Computed properties of TaHf7 (I4/mmm)

This crystal was built from TaNb7 (I4/mmm) by replacing Nb by Hf.

The geometry is from PBEsol (our DFT code, 420 eV cutoff) under symmetry constraints. Values from the hybrid HSE06 (our DFT code), the machine-learned potential PET-MAD-S 1.6 and r2SCAN (our DFT code) follow a separate relaxation.

Computing times, on virtual CPUs of a shared Intel Xeon server
Method | k-points | One run
PBEsol (our DFT code) | 8×8×8 | 2.1 min on 1 CPU
OFR2 (VASP) | 8×8×8 | not given
r2SCAN (our DFT code) | 8×8×8 | 2 min on 1 CPU
HSE06 (our DFT code) | 7×7×7 | 78 s on 16 CPUs
PET-MAD-S 1.6 | n/a | under 1 s on 1 CPU
One run is the wall time to compute the 8-atom cell from scratch, at fixed geometry with those k-points, plus any analysis of its bands, orbitals and charges, which differs between methods.

A machine-learned potential finds that this structure, once disturbed, distorts and gains at least 39 meV per atom. HSE06 tends to make a metal's bands too wide and its moments too large, so a GGA is often nearer to measurement. The density of states is a broadened average over interpolated bands, and can be 20% or more from the value at the Fermi level itself.

The crystal is tetragonal (I4/mmm). Its primitive cell in POSCAR format:
TaHf7
1.0
0 -5.1548 0
-5.1548 0 0
2.5774 -2.5774 -6.2836
Hf Ta
7 1
Direct
0.5 0.5 0
0.2442 0.7558 0.5116
0.7558 0.2442 0.4884
0.6181 0.8819 0.7638
0.3819 0.1181 0.2362
0.1181 0.3819 0.7638
0.8819 0.6181 0.2362
0 0 0

Property | PBEsol | HSE06 | PET-MAD-S 1.6 | r2SCAN
Formation energy (eV/atom) | 0.144 | 0.232 | 0.167 | 0.178
Volume per atom (Å³) | 20.87 | 22.11 | 21.43 | 21.63
Density of states at E_F (states/eV per atom) | 1.55 | 1.22 | n/a | 1.51
Highest phonon at Γ (cm⁻¹) | 138 | 140 | 130 | 139

It has no band gap in PBEsol, and the states at the Fermi level are mainly Hf d. It has none in HSE06 either.

At 0 K, PBEsol finds it unstable, with imaginary vibration at the zone centre (down to 34i cm⁻¹). In PBEsol it is unstable against its elements.